Relaxed structures: HfZr3O8

Hydrostatic pressure was applied to HfZr3O8. The atoms and the lattice relaxed at each pressure.

HfZr3O8 (C2/m), unstable to distortion according to a learned potential, relaxed in r2SCAN (VASP):
{"group": "C2/m", "cell": {"a": 11.907, "b": 3.59, "c": 6.218, "beta": 100.02}, "sites": [["Hf", "2b", 0, 0.5, 0], ["O", "4i", 0.0615, 0.5, 0.6899], ["O", "4i", 0.0621, 0, 0.1847], ["O", "4i", 0.1864, 0.5, 0.0623], ["O", "4i", 0.1872, 0, 0.5623], ["Zr", "2c", 0, 0, 0.5], ["Zr", "4i", 0.2496, 0, 0.2492]]}

HfZr3O8 (C2/m), unstable to distortion according to a learned potential, relaxed in LDA (GPAW):
{"group": "C2/m", "cell": {"a": 11.736, "b": 3.538, "c": 6.129, "beta": 100.03}, "sites": [["Hf", "2b", 0, 0.5, 0], ["O", "4i", 0.0622, 0.5, 0.6882], ["O", "4i", 0.0624, 0, 0.1866], ["O", "4i", 0.1872, 0.5, 0.0625], ["O", "4i", 0.1874, 0, 0.5623], ["Zr", "2c", 0, 0, 0.5], ["Zr", "4i", 0.2499, 0, 0.2498]]}

HfZr3O8 (C2/m), unstable to distortion according to a learned potential, relaxed in PBEsol (SIESTA):
{"group": "C2/m", "cell": {"a": 11.902, "b": 3.584, "c": 6.21, "beta": 100.03}, "sites": [["Hf", "2b", 0, 0.5, 0], ["O", "4i", 0.0618, 0.5, 0.6892], ["O", "4i", 0.0622, 0, 0.1855], ["O", "4i", 0.1866, 0.5, 0.0622], ["O", "4i", 0.1872, 0, 0.5623], ["Zr", "2c", 0, 0, 0.5], ["Zr", "4i", 0.2498, 0, 0.2495]]}

HfZr3O8 (C2/m), at 4 GPa, relaxed in r2SCAN (VASP):
{"group": "C2/m", "cell": {"a": 11.849, "b": 3.572, "c": 6.188, "beta": 100.02}, "sites": [["Hf", "2b", 0, 0.5, 0], ["O", "4i", 0.0615, 0.5, 0.6898], ["O", "4i", 0.0621, 0, 0.1848], ["O", "4i", 0.1864, 0.5, 0.0623], ["O", "4i", 0.1872, 0, 0.5623], ["Zr", "2c", 0, 0, 0.5], ["Zr", "4i", 0.2496, 0, 0.2492]]}

HfZr3O8 (C2/m), at 4 GPa, relaxed in LDA (GPAW):
{"group": "C2/m", "cell": {"a": 11.681, "b": 3.522, "c": 6.1, "beta": 100.03}, "sites": [["Hf", "2b", 0, 0.5, 0], ["O", "4i", 0.0622, 0.5, 0.6881], ["O", "4i", 0.0624, 0, 0.1867], ["O", "4i", 0.1872, 0.5, 0.0625], ["O", "4i", 0.1874, 0, 0.5623], ["Zr", "2c", 0, 0, 0.5], ["Zr", "4i", 0.2499, 0, 0.2499]]}

HfZr3O8 (C2/m), at 4 GPa, relaxed in PBEsol (SIESTA):
{"group": "C2/m", "cell": {"a": 11.847, "b": 3.566, "c": 6.175, "beta": 99.99}, "sites": [["Hf", "2b", 0, 0.5, 0], ["O", "4i", 0.0619, 0.5, 0.6892], ["O", "4i", 0.0623, 0, 0.1855], ["O", "4i", 0.1866, 0.5, 0.0623], ["O", "4i", 0.1872, 0, 0.5623], ["Zr", "2c", 0, 0, 0.5], ["Zr", "4i", 0.2497, 0, 0.2495]]}

HfZr3O8 (C2/m), at 8 GPa, relaxed in r2SCAN (VASP):
{"group": "C2/m", "cell": {"a": 11.794, "b": 3.556, "c": 6.159, "beta": 100.02}, "sites": [["Hf", "2b", 0, 0.5, 0], ["O", "4i", 0.0616, 0.5, 0.6897], ["O", "4i", 0.0621, 0, 0.1848], ["O", "4i", 0.1864, 0.5, 0.0622], ["O", "4i", 0.1872, 0, 0.5623], ["Zr", "2c", 0, 0, 0.5], ["Zr", "4i", 0.2497, 0, 0.2493]]}

HfZr3O8 (C2/m), at 8 GPa, relaxed in LDA (GPAW):
{"group": "C2/m", "cell": {"a": 11.629, "b": 3.506, "c": 6.073, "beta": 100.03}, "sites": [["Hf", "2b", 0, 0.5, 0], ["O", "4i", 0.0622, 0.5, 0.6881], ["O", "4i", 0.0624, 0, 0.1868], ["O", "4i", 0.1872, 0.5, 0.0625], ["O", "4i", 0.1874, 0, 0.5624], ["Zr", "2c", 0, 0, 0.5], ["Zr", "4i", 0.25, 0, 0.2499]]}

HfZr3O8 (C2/m), at 8 GPa, relaxed in PBEsol (SIESTA):
{"group": "C2/m", "cell": {"a": 11.774, "b": 3.551, "c": 6.148, "beta": 100.0}, "sites": [["Hf", "2b", 0, 0.5, 0], ["O", "4i", 0.0618, 0.5, 0.6891], ["O", "4i", 0.0622, 0, 0.1855], ["O", "4i", 0.1867, 0.5, 0.0623], ["O", "4i", 0.1873, 0, 0.5624], ["Zr", "2c", 0, 0, 0.5], ["Zr", "4i", 0.2498, 0, 0.2495]]}

HfZr3O8 (C2/m), at 16 GPa, relaxed in r2SCAN (VASP):
{"group": "C2/m", "cell": {"a": 11.693, "b": 3.526, "c": 6.106, "beta": 100.02}, "sites": [["Hf", "2b", 0, 0.5, 0], ["O", "4i", 0.0616, 0.5, 0.6896], ["O", "4i", 0.062, 0, 0.1849], ["O", "4i", 0.1864, 0.5, 0.0622], ["O", "4i", 0.1873, 0, 0.5623], ["Zr", "2c", 0, 0, 0.5], ["Zr", "4i", 0.2497, 0, 0.2493]]}

HfZr3O8 (C2/m), at 16 GPa, relaxed in LDA (GPAW):
{"group": "C2/m", "cell": {"a": 11.533, "b": 3.477, "c": 6.023, "beta": 100.03}, "sites": [["Hf", "2b", 0, 0.5, 0], ["O", "4i", 0.0623, 0.5, 0.688], ["O", "4i", 0.0624, 0, 0.1869], ["O", "4i", 0.1873, 0.5, 0.0625], ["O", "4i", 0.1874, 0, 0.5624], ["Zr", "2c", 0, 0, 0.5], ["Zr", "4i", 0.25, 0, 0.2499]]}

HfZr3O8 (C2/m), at 16 GPa, relaxed in PBEsol (SIESTA):
{"group": "C2/m", "cell": {"a": 11.666, "b": 3.52, "c": 6.099, "beta": 100.05}, "sites": [["Hf", "2b", 0, 0.5, 0], ["O", "4i", 0.0618, 0.5, 0.6891], ["O", "4i", 0.0621, 0, 0.1857], ["O", "4i", 0.1868, 0.5, 0.0623], ["O", "4i", 0.1874, 0, 0.5624], ["Zr", "2c", 0, 0, 0.5], ["Zr", "4i", 0.2498, 0, 0.2495]]}
